Crystal record: Au2Ga2S3Te (C2)

This crystal was modelled from Cu2Ga2S3Te (C2) by replacing Cu by Au.

How was it computed?
PBEsol: plane-wave DFT (VASP), gave the structure
HSE06: hybrid DFT (VASP), relaxed for itself
MACE-MPA-0: machine-learned potential, relaxed for itself

Computing times, on virtual CPUs of a shared Intel Xeon server
Method | k-points | One run
PBEsol (VASP) | 5×5×5 | 4.1 min on 1 CPU
r2SCAN (VASP) | 5×5×5 | 2.2 min on 8 CPUs
DD-RSH-CAM (VASP) | 3×3×3 | 4.1 min on 16 CPUs
HSE06 (VASP) | 3×3×3 | 5.6 min on 16 CPUs
MACE-MPA-0 | n/a | under 1 s on 1 CPU
One run is the wall time to compute the 8-atom cell from scratch, at fixed geometry with those k-points, plus any analysis of its bands, orbitals and charges, which differs between methods. One run of DD-RSH-CAM (VASP) leaves out the run for its permittivity. Semilocal runs correct the energies, forces and stresses of HSE06 (VASP) for a coarse k-mesh, and a single run's time leaves them out.

A machine-learned potential finds that this structure, once disturbed, distorts and gains at least 41 meV per atom. Spin-orbit coupling is left out of the properties listed below, though the crystal holds Te. The formation energy's elemental references include the S8 molecule. The HSE06 k-mesh is coarse, which can put its gap about 0.05 eV off.

Where are the atoms?
The crystal is monoclinic (C2). Its primitive cell in extended XYZ format, in Å:
8
Lattice="6.0455 -2.8669 -0.1687 6.0455 2.8669 -0.1687 -2.5803 0 5.3282" pbc="T T T"
S 4.755 1.219 2.495
S 7.366 -1.137 3.659
S 2.145 -1.137 1.332
Au -0.501 0.222 3.922
Au 10.012 0.222 1.069
Ga 6.71 0.104 1.812
Ga 2.801 0.104 3.179
Te 6.045 -1.463 -0.169

What does the calculation predict?
Property | Method and value
Band gap (eV) | PBEsol gives 0.78, HSE06 gives 1.62
Formation energy (eV/atom) | PBEsol gives −0.320, HSE06 gives −0.408, MACE-MPA-0 gives −0.342
Volume per atom (Å³) | PBEsol gives 22.77, HSE06 gives 23.75, MACE-MPA-0 gives 24.47
Harmonic-mean electron mass (m_e) | PBEsol gives 0.160, HSE06 gives 0.167
Harmonic-mean hole mass (m_e) | HSE06 gives 0.45

In PBEsol the valence edge is mainly Au d and S p. In GPAW, PBEsol gives a band gap of 0.69 eV.

What is known of its stability?
At 0 K, PBEsol finds a vibration that is very soft or unstable.